Relaxed structures: ZrCo2Sn

Films of ZrCo2Sn with (110) faces were cut to different thicknesses. Each has the bulk's composition, and bare surfaces. The in-plane lattice was held at the bulk's, and all atoms relaxed.

The (110) surface of ZrCo2Sn (Fm-3m), 4.4 Å film, spin-polarized, relaxed in PBEsol (VASP):
8
Lattice="4.3856 0 0 0 6.2022 0 0 0 15.1928" pbc="T T F"
Sn 2.193 3.101 6.393
Zr 2.193 0 6.467
Co 0 1.746 6.76
Co 0 4.457 6.76
Co 2.193 1.356 8.433
Co 2.193 4.847 8.433
Zr 0 3.101 8.726
Sn 0 0 8.8

The (110) surface of ZrCo2Sn (Fm-3m), 6.6 Å film, spin-polarized, relaxed in PBEsol (VASP):
12
Lattice="4.3856 0 0 0 6.2022 0 0 0 17.3856" pbc="T T F"
Sn 2.193 3.101 6.384
Zr 2.193 0 6.503
Co 0 1.625 6.692
Co 0 4.578 6.692
Sn 0 0 8.693
Co 2.193 1.456 8.693
Zr 0 3.101 8.693
Co 2.193 4.746 8.693
Co 0 1.625 10.693
Co 0 4.578 10.693
Zr 2.193 0 10.883
Sn 2.193 3.101 11.002

The (110) surface of ZrCo2Sn (Fm-3m), 8.8 Å film, spin-polarized, relaxed in PBEsol (VASP):
16
Lattice="4.3856 0 0 0 6.2022 0 0 0 19.5784" pbc="T T F"
Sn 2.193 3.101 6.362
Zr 2.193 0 6.488
Co 0 1.641 6.721
Co 0 4.561 6.721
Co 2.193 1.506 8.611
Co 2.193 4.697 8.611
Sn 0 0 8.724
Zr 0 3.101 8.714
Zr 2.193 0 10.865
Sn 2.193 3.101 10.854
Co 0 1.595 10.967
Co 0 4.607 10.967
Co 2.193 1.46 12.858
Co 2.193 4.742 12.858
Zr 0 3.101 13.09
Sn 0 0 13.216
